Crystal record: ZrScP4 (P6/mmm)

This crystal was built from ZrTiB4 (P6/mmm) by replacing Ti by Sc, then replacing B by P.

Method
The geometry is from r2SCAN (our DFT code, 500 eV cutoff) under symmetry constraints. Single-point runs followed with RPA@r2SCAN (VASP). Values from the hybrid HSE06 (our DFT code) and PBEsol (our DFT code) follow a separate relaxation.

Computing times, on virtual CPUs of a shared AMD EPYC server
Method | k-points | One run
r2SCAN (our DFT code) | 13×13×5 | 37 s on 1 CPU
r2SCAN (VASP) | 13×13×5 | not given
PBEsol (our DFT code) | 13×13×5 | 23 s on 1 CPU
LAK (VASP) | 13×13×5 | not given
HSE06 (our DFT code) | 11×11×4 | 36 s on 4 CPUs
RPA@r2SCAN (VASP) | n/a | not given
One run is the wall time to compute the 6-atom cell from scratch, at fixed geometry with those k-points, plus any analysis of its bands, orbitals and charges, which differs between methods. The RPA's time for a cell covers about twenty starts of its program, on the primitive cell and several k-meshes, which count as one run.

The cell's proportions changed by 33% as it relaxed. A machine-learned potential finds that this structure, once disturbed, distorts and gains at least 278 meV per atom. The formation energy's elemental references include orthorhombic P. The RPA's numerical error is about 5 meV per atom in a crystal with a clear gap and 15 in one without, or at times three times that, so it doesn't resolve smaller differences. HSE06 tends to make a metal's bands too wide and its moments too large, so a GGA is often nearer to measurement. The density of states is a broadened average over interpolated bands, and can be 20% or more from the value at the Fermi level itself.

Structure
The crystal is hexagonal, P6/mmm (No. 191), with a = 4.064 Å, c = 6.928 Å. Its sites are P 4h (1/3, 2/3, 0.248); Sc 1b (0, 0, 1/2); Zr 1a (0, 0, 0).

Stability
At 0 K, PBEsol finds almost no stiffness against one strain.

Properties
Property | Method and value
Formation energy (eV/atom) | r2SCAN gives −0.452, HSE06 gives −0.423, PBEsol gives −0.533, RPA@r2SCAN gives −0.363
Volume per atom (Å³) | r2SCAN gives 16.52, HSE06 gives 16.33, PBEsol gives 16.05
Bulk modulus (GPa) | HSE06 gives 114
Density of states at E_F (states/eV per atom) | r2SCAN gives 0.49, HSE06 gives 0.45, PBEsol gives 0.55
Highest phonon at Γ (cm⁻¹) | HSE06 gives 249, PBEsol gives 266

It has no band gap in r2SCAN, and the states at the Fermi level are mainly P p, Zr d and Sc d. It has none in HSE06 either.